Relaxed structures: TiMo3

In TiMo3, every Mo atom was replaced by Ta or W. Each began in the structure of TiMo3, and the atoms and the lattice relaxed within its symmetry.

TiTa3 (Cmmm), relaxed in PBEsol (our DFT code):
{"group": "Cmmm", "cell": {"a": 3.279, "b": 4.595, "c": 9.231}, "sites": [["Ta", "2b", 0, 0.5, 0], ["Ta", "4k", 0, 0, 0.2521], ["Ti", "2c", 0, 0.5, 0.5]]}

TiTa3 (Cmmm), relaxed in r2SCAN (our DFT code):
{"group": "Cmmm", "cell": {"a": 3.309, "b": 4.626, "c": 9.306}, "sites": [["Ta", "2b", 0, 0.5, 0], ["Ta", "4k", 0, 0, 0.2512], ["Ti", "2c", 0, 0.5, 0.5]]}

TiW3 (Cmmm), relaxed in r2SCAN (our DFT code):
{"group": "Cmmm", "cell": {"a": 3.177, "b": 4.499, "c": 8.924}, "sites": [["Ti", "2c", 0, 0.5, 0.5], ["W", "2b", 0, 0.5, 0], ["W", "4k", 0, 0, 0.248]]}

TiW3 (Cmmm), relaxed in PBE (CP2K):
{"group": "Cmmm", "cell": {"a": 3.179, "b": 4.514, "c": 8.967}, "sites": [["Ti", "2c", 0, 0.5, 0.5], ["W", "2b", 0, 0.5, 0], ["W", "4k", 0, 0, 0.2479]]}

TiTa3 (Cmmm), held on the lattice of TiMo3, relaxed in PBEsol (our DFT code):
{"group": "Cmmm", "cell": {"a": 3.123, "b": 4.478, "c": 8.785}, "sites": [["Ta", "2b", 0, 0.5, 0], ["Ta", "4k", 0, 0, 0.2558], ["Ti", "2c", 0, 0.5, 0.5]]}

TiTa3 (Cmmm), held on the lattice of TiMo3, relaxed in r2SCAN (our DFT code):
{"group": "Cmmm", "cell": {"a": 3.152, "b": 4.51, "c": 8.848}, "sites": [["Ta", "2b", 0, 0.5, 0], ["Ta", "4k", 0, 0, 0.255], ["Ti", "2c", 0, 0.5, 0.5]]}

TiTa3 (Cmmm), held on the lattice of TiMo3, relaxed in PBE (CP2K):
{"group": "Cmmm", "cell": {"a": 3.165, "b": 4.535, "c": 8.899}, "sites": [["Ta", "2b", 0, 0.5, 0], ["Ta", "4k", 0, 0, 0.2546], ["Ti", "2c", 0, 0.5, 0.5]]}
